Relaxed structures: RuCo2PdSi8

Hydrostatic pressure was applied to RuCo2PdSi8. The atoms and the lattice relaxed at each pressure.

RuCo2PdSi8 (Pmmm), at 4 GPa, relaxed in PBEsol:
{"group": "Pmmm", "cell": {"a": 3.738, "b": 5.798, "c": 7.456}, "sites": [["Co", "2t", 0.5, 0.5, 0.2482], ["Pd", "1a", 0, 0, 0], ["Ru", "1c", 0, 0, 0.5], ["Si", "2o", 0.5, 0.2759, 0], ["Si", "2p", 0.5, 0.2698, 0.5], ["Si", "4u", 0, 0.2746, 0.2557]]}

RuCo2PdSi8 (Pmmm), at 8 GPa, relaxed in PBEsol:
{"group": "Pmmm", "cell": {"a": 3.71, "b": 5.769, "c": 7.4}, "sites": [["Co", "2t", 0.5, 0.5, 0.2481], ["Pd", "1a", 0, 0, 0], ["Ru", "1c", 0, 0, 0.5], ["Si", "2o", 0.5, 0.2755, 0], ["Si", "2p", 0.5, 0.27, 0.5], ["Si", "4u", 0, 0.2745, 0.2553]]}

RuCo2PdSi8 (Pmmm), at 12 GPa, relaxed in PBEsol:
{"group": "Pmmm", "cell": {"a": 3.685, "b": 5.743, "c": 7.35}, "sites": [["Co", "2t", 0.5, 0.5, 0.2481], ["Pd", "1a", 0, 0, 0], ["Ru", "1c", 0, 0, 0.5], ["Si", "2o", 0.5, 0.2753, 0], ["Si", "2p", 0.5, 0.2702, 0.5], ["Si", "4u", 0, 0.2744, 0.2551]]}

RuCo2PdSi8 (Pmmm), at 16 GPa, relaxed in PBEsol:
{"group": "Pmmm", "cell": {"a": 3.662, "b": 5.718, "c": 7.305}, "sites": [["Co", "2t", 0.5, 0.5, 0.2481], ["Pd", "1a", 0, 0, 0], ["Ru", "1c", 0, 0, 0.5], ["Si", "2o", 0.5, 0.2751, 0], ["Si", "2p", 0.5, 0.2703, 0.5], ["Si", "4u", 0, 0.2743, 0.2548]]}
